Crystal record: AuSnBi (R-3m)

AuSnBi was derived from AgSnBi (I4mm) by replacing Ag by Au, then relaxing it anew from a structure of space group R-3m.

Method
Our DFT code relaxed the cell in r2SCAN+rVV10, with our DFT code's soft PAW datasets, plane waves to 500 eV, Gaussian smearing of 0.1 eV. A copy was also relaxed with rVV10 (our DFT code), rev-vdW-DF2 (VASP) and BEEF-vdW (VASP).

Computing times, on virtual CPUs of a shared AMD EPYC server
Method | k-points | One run
r2SCAN+rVV10 (our DFT code) | 9×9×9 | 76 s on 1 CPU
r2SCAN+rVV10 (VASP) | 9×9×9 | not given
rVV10 (our DFT code) | 9×9×9 | 52 s on 1 CPU
rev-vdW-DF2 (VASP) | 9×9×9 | not given
BEEF-vdW (VASP) | 9×9×9 | not given
r2SCAN (our DFT code) | 9×9×9 | 41 s on 1 CPU
HSE06 (our DFT code) | 7×7×7 | 74 s on 8 CPUs
One run is the wall time to compute the 6-atom cell from scratch, at fixed geometry with those k-points, plus any analysis of its bands, orbitals and charges, which differs between methods.

BEEF-vdW is a GGA with nonlocal correlation for dispersion forces, fitted with surface chemistry in mind. The density of states is a broadened average over interpolated bands, and can be 20% or more from the value at the Fermi level itself.

Structure
Trigonal, R-3m (No. 166, hexagonal axes), with a = 4.476 Å, c = 29.198 Å
Au 6c (0, 0, 0.1909)
Sn 6c (0, 0, 0.0968)
Bi 6c (0, 0, 0.2919)

Stability
At 0 K, rVV10 finds no imaginary vibration at the zone centre. In r2SCAN+rVV10 another structure, of space group F-43m, lies 41 meV/atom lower.

Properties
Property | Method and value
Formation energy (eV/atom) | r2SCAN+rVV10 gives 0.058, rVV10 gives 0.016, rev-vdW-DF2 gives 0.013, BEEF-vdW gives 0.025
Volume per atom (Å³) | r2SCAN+rVV10 gives 28.15, rVV10 gives 29.98, rev-vdW-DF2 gives 28.39, BEEF-vdW gives 30.81
Bulk modulus (GPa) | rVV10 gives 40
Density of states at E_F (states/eV per atom) | r2SCAN+rVV10 gives 0.35, rVV10 gives 0.46, rev-vdW-DF2 gives 0.43, BEEF-vdW gives 0.40
Shear modulus (GPa) | rVV10 gives 6
Debye temperature from elasticity (K) | rVV10 gives 86
Highest phonon at Γ (cm⁻¹) | rVV10 gives 119

It has no band gap in r2SCAN+rVV10. It has none in HSE06 either.